Relaxed structures: PbSe

The outermost plane of Pb on both faces of a (001) film of PbSe was replaced by Mg, Ge or Sn. The film has 6 atoms in its cell. They relaxed, at the in-plane lattice that an earlier step gave it.

A (001) film of PbSe, about 9 Å thick, relaxed in PBEsol (our DFT code):
6
Lattice="4.311 0 0 0 4.311 0 0 0 19.1016" pbc="T T F"
Se 0 0 6.559
Pb 2.155 2.155 6.623
Pb 0 0 9.551
Se 2.155 2.155 9.551
Se 0 0 12.542
Pb 2.155 2.155 12.479

A (001) film of PbSe, about 9 Å thick, relaxed in SCAN (VASP):
6
Lattice="4.311 0 0 0 4.311 0 0 0 19.1016" pbc="T T F"
Se 0 0 6.54
Pb 2.155 2.155 6.596
Pb 0 0 9.551
Se 2.155 2.155 9.551
Pb 2.155 2.155 12.506
Se 0 0 12.562

A (001) film of PbSe, about 9 Å thick, relaxed in LDA (CP2K):
6
Lattice="4.311 0 0 0 4.311 0 0 0 19.1016" pbc="T T F"
Se 0 0 6.615
Pb 2.155 2.155 6.682
Pb 0 0 9.551
Se 2.155 2.155 9.551
Pb 2.155 2.155 12.419
Se 0 0 12.486

A (001) film of PbSe, about 9 Å thick, with Mg for the outermost Pb, relaxed in PBEsol (our DFT code):
6
Lattice="4.311 0 0 0 4.311 0 0 0 18.9787" pbc="T T F"
Se 0 0 6.475
Mg 2.155 2.155 6.829
Pb 0 0 9.489
Se 2.155 2.155 9.489
Mg 2.155 2.155 12.15
Se 0 0 12.504

A (001) film of PbSe, about 9 Å thick, with Mg for the outermost Pb, relaxed in SCAN (VASP):
6
Lattice="4.311 0 0 0 4.311 0 0 0 18.9787" pbc="T T F"
Se 0 0 6.468
Mg 2.155 2.155 6.824
Pb 0 0 9.489
Se 2.155 2.155 9.489
Mg 2.155 2.155 12.154
Se 0 0 12.511

A (001) film of PbSe, about 9 Å thick, with Mg for the outermost Pb, relaxed in LDA (CP2K):
6
Lattice="4.311 0 0 0 4.311 0 0 0 18.9787" pbc="T T F"
Se 0 0 6.513
Mg 2.155 2.155 6.831
Pb 0 0 9.489
Se 2.155 2.155 9.489
Mg 2.155 2.155 12.148
Se 0 0 12.465

A (001) film of PbSe, about 9 Å thick, with Ge for the outermost Pb, relaxed in PBEsol (our DFT code):
6
Lattice="4.311 0 0 0 4.311 0 0 0 18.9787" pbc="T T F"
Se 0 0 6.56
Ge 2.155 2.155 6.818
Pb 0 0 9.489
Se 2.155 2.155 9.489
Ge 2.155 2.155 12.161
Se 0 0 12.418

A (001) film of PbSe, about 9 Å thick, with Ge for the outermost Pb, relaxed in SCAN (VASP):
6
Lattice="4.311 0 0 0 4.311 0 0 0 18.9787" pbc="T T F"
Se 0 0 6.532
Ge 2.155 2.155 6.793
Pb 0 0 9.489
Se 2.155 2.155 9.489
Ge 2.155 2.155 12.185
Se 0 0 12.447

A (001) film of PbSe, about 9 Å thick, with Ge for the outermost Pb, relaxed in LDA (CP2K):
6
Lattice="4.311 0 0 0 4.311 0 0 0 18.9787" pbc="T T F"
Se 0 0 6.603
Ge 2.155 2.155 6.85
Pb 0 0 9.489
Se 2.155 2.155 9.489
Ge 2.155 2.155 12.128
Se 0 0 12.375

A (001) film of PbSe, about 9 Å thick, with Sn for the outermost Pb, relaxed in PBEsol (our DFT code):
6
Lattice="4.311 0 0 0 4.311 0 0 0 18.9787" pbc="T T F"
Se 0 0 6.525
Sn 2.155 2.155 6.631
Pb 0 0 9.489
Se 2.155 2.155 9.489
Sn 2.155 2.155 12.347
Se 0 0 12.454

A (001) film of PbSe, about 9 Å thick, with Sn for the outermost Pb, relaxed in SCAN (VASP):
6
Lattice="4.311 0 0 0 4.311 0 0 0 18.9787" pbc="T T F"
Se 0 0 6.504
Sn 2.155 2.155 6.604
Pb 0 0 9.489
Se 2.155 2.155 9.489
Sn 2.155 2.155 12.375
Se 0 0 12.474

A (001) film of PbSe, about 9 Å thick, with Sn for the outermost Pb, relaxed in LDA (CP2K):
6
Lattice="4.311 0 0 0 4.311 0 0 0 18.9787" pbc="T T F"
Se 0 0 6.57
Sn 2.155 2.155 6.665
Pb 0 0 9.489
Se 2.155 2.155 9.489
Sn 2.155 2.155 12.314
Se 0 0 12.408
